Relaxed structures: BiTeSe4

Sheets with different numbers of (010) layers were taken from layered BiTeSe4, stacked as in the bulk. Indices refer to the conventional cell of the ordered crystal (P-1). Each sheet stands free in vacuum, and its atoms and in-plane lattice relaxed.

BiTeSe4 (P-1), relaxed in r2SCAN+D3(BJ) (VASP):
{"group": "P-1", "cell": {"a": 3.936, "b": 6.547, "c": 6.881, "alpha": 111.13, "beta": 90.0, "gamma": 90.02}, "sites": [["Bi", "1a", 0, 0, 0], ["Se", "2i", 0.0002, 0.2764, 0.751], ["Se", "2i", 0.4998, 0.7196, 0.7251], ["Te", "1f", 0.5, 0, 0.5]]}

BiTeSe4 (P-1), relaxed in LDA (CP2K):
{"group": "P-1", "cell": {"a": 3.906, "b": 6.331, "c": 6.884, "alpha": 112.43, "beta": 90.02, "gamma": 90.01}, "sites": [["Bi", "1a", 0, 0, 0], ["Se", "2i", 0.0003, 0.2898, 0.7612], ["Se", "2i", 0.4998, 0.7062, 0.7194], ["Te", "1f", 0.5, 0, 0.5]]}

A sheet of BiTeSe4 (P-1), 1 layer, relaxed in rVV10 (our DFT code):
6
Lattice="6.9336 0.0381 0 -0.022 4.0016 0 0 0 16.4978" pbc="T T F"
Se 4.548 0.025 6.517
Se 1.221 2.008 6.496
Bi 0 0 8.249
Te 3.456 2.02 8.249
Se 2.386 0.013 9.981
Se 5.691 2.032 10.002

A sheet of BiTeSe4 (P-1), 1 layer, relaxed in r2SCAN+D3(BJ) (VASP):
6
Lattice="6.7915 0.0373 0 -0.0215 3.9222 0 0 0 16.4978" pbc="T T F"
Se 1.202 1.968 6.528
Se 4.449 0.024 6.55
Bi 0 0 8.249
Te 3.385 1.98 8.249
Se 2.342 0.013 9.947
Se 5.568 1.992 9.97

A sheet of BiTeSe4 (P-1), 1 layer, relaxed in LDA (CP2K):
6
Lattice="6.7253 0.0369 0 -0.0213 3.8839 0 0 0 16.4978" pbc="T T F"
Se 1.18 1.949 6.536
Se 4.415 0.024 6.553
Bi 0 0 8.249
Te 3.352 1.96 8.249
Se 2.31 0.013 9.944
Se 5.524 1.972 9.962

A sheet of BiTeSe4 (P-1), 2 layers, relaxed in rVV10 (our DFT code) (doubtful: the cells may differ in a second way, such as a distortion that only some of them made, so their differences needn't come from the stated change):
12
Lattice="7.1899 0.0398 0 -0.0218 3.976 0 0 0 22.5471" pbc="T T F"
Se 4.455 0.097 6.574
Se 1.026 2.066 6.575
Bi 6.894 0.11 8.294
Te 3.272 2.078 8.27
Se 2.153 0.084 10.008
Se 5.614 2.092 10.061
Se 0.369 0.069 12.539
Se 4.077 2.078 12.486
Bi 2.819 0.083 14.253
Te 6.419 2.091 14.278
Se 5.257 0.097 15.973
Se 1.475 2.064 15.972

A sheet of BiTeSe4 (P-1), 2 layers, relaxed in r2SCAN+D3(BJ) (VASP) (doubtful: the cells may differ in a second way, such as a distortion that only some of them made, so their differences needn't come from the stated change):
12
Lattice="7.0402 0.0384 0 -0.0216 3.8808 0 0 0 22.5471" pbc="T T F"
Se 4.377 0.088 6.612
Se 1.04 2.01 6.623
Bi 6.766 0.1 8.325
Te 3.222 2.022 8.269
Se 2.135 0.076 9.972
Se 5.514 2.034 10.04
Se 3.974 2.035 12.507
Se 0.335 0.074 12.575
Bi 2.745 0.088 14.222
Te 6.267 2.047 14.278
Se 5.133 0.1 15.935
Se 1.409 2.02 15.924

A sheet of BiTeSe4 (P-1), 2 layers, relaxed in LDA (CP2K) (doubtful: the cells may differ in a second way, such as a distortion that only some of them made, so their differences needn't come from the stated change):
12
Lattice="6.9377 0.0378 0 -0.0215 3.8672 0 0 0 22.5471" pbc="T T F"
Se 4.408 0.088 6.704
Se 1.074 2.003 6.69
Bi 6.765 0.1 8.37
Te 3.28 2.015 8.375
Se 2.176 0.075 10.076
Se 5.52 2.027 10.102
Se 3.83 2.027 12.445
Se 0.258 0.073 12.472
Bi 2.606 0.087 14.177
Te 6.07 2.039 14.172
Se 4.964 0.099 15.843
Se 1.339 2.013 15.857

A sheet of BiTeSe4 (P-1), 3 layers, relaxed in rVV10 (our DFT code):
18
Lattice="7.0577 0.037 0 -0.0231 4.0174 0 0 0 28.5964" pbc="T T F"
Se 4.569 0.154 6.524
Se 1.18 2.145 6.507
Bi 6.986 0.166 8.246
Te 3.435 2.157 8.222
Se 2.347 0.142 9.96
Se 5.721 2.168 9.996
Se 3.717 2.17 12.541
Se 0.066 0.142 12.571
Bi 2.476 0.154 14.298
Te 5.993 2.181 14.298
Se 4.886 0.166 16.025
Se 1.212 2.155 16.055
Se 2.605 0.166 18.636
Se 6.266 2.194 18.601
Bi 5.024 0.178 20.35
Te 1.494 2.168 20.375
Se 0.383 0.153 22.072
Se 3.749 2.18 22.089

A sheet of BiTeSe4 (P-1), 3 layers, relaxed in r2SCAN+D3(BJ) (VASP):
18
Lattice="6.8738 0.0365 0 -0.0223 3.9262 0 0 0 28.5964" pbc="T T F"
Se 4.453 0.151 6.48
Se 1.17 2.097 6.466
Bi 6.816 0.163 8.181
Te 3.362 2.108 8.155
Se 2.31 0.139 9.856
Se 5.583 2.12 9.891
Se 0.05 0.138 12.609
Se 3.624 2.12 12.582
Bi 2.412 0.15 14.298
Te 5.837 2.132 14.298
Se 4.774 0.163 15.988
Se 1.177 2.107 16.014
Se 2.513 0.161 18.74
Se 6.091 2.144 18.706
Bi 4.881 0.174 20.416
Te 1.439 2.119 20.441
Se 0.37 0.149 22.116
Se 3.631 2.13 22.13

A sheet of BiTeSe4 (P-1), 3 layers, relaxed in LDA (CP2K):
18
Lattice="6.8576 0.0346 0 -0.0232 3.9015 0 0 0 28.5964" pbc="T T F"
Se 4.44 0.143 6.781
Se 1.135 2.077 6.759
Te 3.337 2.088 8.447
Bi 6.785 0.154 8.453
Se 2.271 0.131 10.15
Se 5.558 2.098 10.175
Se 0.072 0.138 12.597
Se 3.604 2.107 12.572
Bi 2.406 0.149 14.298
Te 5.823 2.117 14.298
Se 4.74 0.159 16
Se 1.185 2.092 16.024
Se 2.541 0.167 18.446
Se 6.088 2.136 18.421
Bi 4.884 0.178 20.144
Te 1.452 2.111 20.149
Se 0.372 0.154 21.816
Se 3.654 2.122 21.837
